Relaxed structures: AlGeP

In AlGeP, every Al atom was replaced by Ga or Tl. Each began in the structure of AlGeP, and the atoms and the lattice relaxed within its symmetry.

AlGeP (P3m1), relaxed in optPBE-vdW (VASP):
{"group": "P3m1", "cell": {"a": 3.959, "c": 9.738}, "sites": [["Al", "1a", 0, 0, 0.9999], ["Al", "1b", "1/3", "2/3", 0.3254], ["Ge", "1a", 0, 0, 0.7412], ["Ge", "1c", "2/3", "1/3", 0.651], ["P", "1b", "1/3", "2/3", 0.0808], ["P", "1c", "2/3", "1/3", 0.4043]]}

AlGeP (P3m1), relaxed in r2SCAN+SOC (our DFT code):
{"group": "P3m1", "cell": {"a": 3.92, "c": 9.641}, "sites": [["Al", "1a", 0, 0, 0.999], ["Al", "1b", "1/3", "2/3", 0.3258], ["Ge", "1a", 0, 0, 0.7401], ["Ge", "1c", "2/3", "1/3", 0.6512], ["P", "1b", "1/3", "2/3", 0.0807], ["P", "1c", "2/3", "1/3", 0.4058]]}

AlGeP (P3m1), relaxed in PBEsol0 (our DFT code):
{"group": "P3m1", "cell": {"a": 3.896, "c": 9.585}, "sites": [["Al", "1a", 0, 0, 0.9988], ["Al", "1b", "1/3", "2/3", 0.326], ["Ge", "1a", 0, 0, 0.7396], ["Ge", "1c", "2/3", "1/3", 0.651], ["P", "1b", "1/3", "2/3", 0.0809], ["P", "1c", "2/3", "1/3", 0.4064]]}

AlGeP (P3m1), relaxed in HSE06 (our DFT code):
{"group": "P3m1", "cell": {"a": 3.922, "c": 9.644}, "sites": [["Al", "1a", 0, 0, 0.9994], ["Al", "1b", "1/3", "2/3", 0.3258], ["Ge", "1a", 0, 0, 0.74], ["Ge", "1c", "2/3", "1/3", 0.6507], ["P", "1b", "1/3", "2/3", 0.0809], ["P", "1c", "2/3", "1/3", 0.4057]]}

GaGeP (P3m1), relaxed in optPBE-vdW (VASP):
{"group": "P3m1", "cell": {"a": 3.967, "c": 9.728}, "sites": [["Ga", "1a", 0, 0, 0.9979], ["Ga", "1b", "1/3", "2/3", 0.3252], ["Ge", "1a", 0, 0, 0.741], ["Ge", "1c", "2/3", "1/3", 0.6517], ["P", "1b", "1/3", "2/3", 0.0804], ["P", "1c", "2/3", "1/3", 0.4063]]}

GaGeP (P3m1), relaxed in LDA (GPAW):
{"group": "P3m1", "cell": {"a": 3.889, "c": 9.536}, "sites": [["Ga", "1a", 0, 0, 0.997], ["Ga", "1b", "1/3", "2/3", 0.3255], ["Ge", "1a", 0, 0, 0.7411], ["Ge", "1c", "2/3", "1/3", 0.6523], ["P", "1b", "1/3", "2/3", 0.0798], ["P", "1c", "2/3", "1/3", 0.407]]}

GaGeP (P3m1), relaxed in r2SCAN+SOC (our DFT code):
{"group": "P3m1", "cell": {"a": 3.908, "c": 9.586}, "sites": [["Ga", "1a", 0, 0, 0.9977], ["Ga", "1b", "1/3", "2/3", 0.3253], ["Ge", "1a", 0, 0, 0.741], ["Ge", "1c", "2/3", "1/3", 0.6519], ["P", "1b", "1/3", "2/3", 0.0803], ["P", "1c", "2/3", "1/3", 0.4065]]}

GaGeP (P3m1), relaxed in PBEsol0 (our DFT code):
{"group": "P3m1", "cell": {"a": 3.881, "c": 9.523}, "sites": [["Ga", "1a", 0, 0, 0.9977], ["Ga", "1b", "1/3", "2/3", 0.3255], ["Ge", "1a", 0, 0, 0.7408], ["Ge", "1c", "2/3", "1/3", 0.6517], ["P", "1b", "1/3", "2/3", 0.0804], ["P", "1c", "2/3", "1/3", 0.4066]]}

TlGeP (P3m1), relaxed in optPBE-vdW (VASP):
{"group": "P3m1", "cell": {"a": 4.258, "c": 10.501}, "sites": [["Ge", "1a", 0, 0, 0.7258], ["Ge", "1c", "2/3", "1/3", 0.6514], ["P", "1b", "1/3", "2/3", 0.0821], ["P", "1c", "2/3", "1/3", 0.4254], ["Tl", "1a", 0, 0, 0.9867], ["Tl", "1b", "1/3", "2/3", 0.3311]]}

TlGeP (P3m1), relaxed in r2SCAN+SOC (our DFT code):
{"group": "P3m1", "cell": {"a": 4.167, "c": 10.286}, "sites": [["Ge", "1a", 0, 0, 0.7268], ["Ge", "1c", "2/3", "1/3", 0.652], ["P", "1b", "1/3", "2/3", 0.0819], ["P", "1c", "2/3", "1/3", 0.4243], ["Tl", "1a", 0, 0, 0.9866], ["Tl", "1b", "1/3", "2/3", 0.3308]]}

TlGeP (P3m1), relaxed in HSE06 (our DFT code):
{"group": "P3m1", "cell": {"a": 4.172, "c": 10.296}, "sites": [["Ge", "1a", 0, 0, 0.7268], ["Ge", "1c", "2/3", "1/3", 0.6515], ["P", "1b", "1/3", "2/3", 0.0821], ["P", "1c", "2/3", "1/3", 0.4239], ["Tl", "1a", 0, 0, 0.9873], ["Tl", "1b", "1/3", "2/3", 0.331]]}

TlGeP (P3m1), held on the lattice of AlGeP, relaxed in r2SCAN (our DFT code):
{"group": "P3m1", "cell": {"a": 3.92, "c": 9.64}, "sites": [["Ge", "1a", 0, 0, 0.7252], ["Ge", "1c", "2/3", "1/3", 0.656], ["P", "1b", "1/3", "2/3", 0.0813], ["P", "1c", "2/3", "1/3", 0.4254], ["Tl", "1a", 0, 0, 0.9838], ["Tl", "1b", "1/3", "2/3", 0.3309]]}

TlGeP (P3m1), held on the lattice of AlGeP, relaxed in PBEsol (our DFT code):
{"group": "P3m1", "cell": {"a": 3.916, "c": 9.628}, "sites": [["Ge", "1a", 0, 0, 0.7254], ["Ge", "1c", "2/3", "1/3", 0.6561], ["P", "1b", "1/3", "2/3", 0.0811], ["P", "1c", "2/3", "1/3", 0.4247], ["Tl", "1a", 0, 0, 0.9843], ["Tl", "1b", "1/3", "2/3", 0.331]]}

TlGeP (P3m1), held on the lattice of AlGeP, relaxed in optPBE-vdW (VASP):
{"group": "P3m1", "cell": {"a": 3.959, "c": 9.736}, "sites": [["Ge", "1a", 0, 0, 0.725], ["Ge", "1c", "2/3", "1/3", 0.6561], ["P", "1b", "1/3", "2/3", 0.0813], ["P", "1c", "2/3", "1/3", 0.4256], ["Tl", "1a", 0, 0, 0.9838], ["Tl", "1b", "1/3", "2/3", 0.3308]]}

TlGeP (P3m1), held on the lattice of AlGeP, relaxed in LDA (GPAW):
{"group": "P3m1", "cell": {"a": 3.89, "c": 9.569}, "sites": [["Ge", "1a", 0, 0, 0.7264], ["Ge", "1c", "2/3", "1/3", 0.6562], ["P", "1b", "1/3", "2/3", 0.0809], ["P", "1c", "2/3", "1/3", 0.4238], ["Tl", "1a", 0, 0, 0.9846], ["Tl", "1b", "1/3", "2/3", 0.3308]]}

TlGeP (P3m1), held on the lattice of AlGeP, relaxed in r2SCAN+SOC (our DFT code):
{"group": "P3m1", "cell": {"a": 3.92, "c": 9.64}, "sites": [["Ge", "1a", 0, 0, 0.7258], ["Ge", "1c", "2/3", "1/3", 0.6557], ["P", "1b", "1/3", "2/3", 0.0812], ["P", "1c", "2/3", "1/3", 0.4247], ["Tl", "1a", 0, 0, 0.9844], ["Tl", "1b", "1/3", "2/3", 0.3308]]}

TlGeP (P3m1), held on the lattice of AlGeP, relaxed in HSE06 (our DFT code):
{"group": "P3m1", "cell": {"a": 3.922, "c": 9.643}, "sites": [["Ge", "1a", 0, 0, 0.7258], ["Ge", "1c", "2/3", "1/3", 0.6554], ["P", "1b", "1/3", "2/3", 0.0813], ["P", "1c", "2/3", "1/3", 0.4244], ["Tl", "1a", 0, 0, 0.9848], ["Tl", "1b", "1/3", "2/3", 0.331]]}
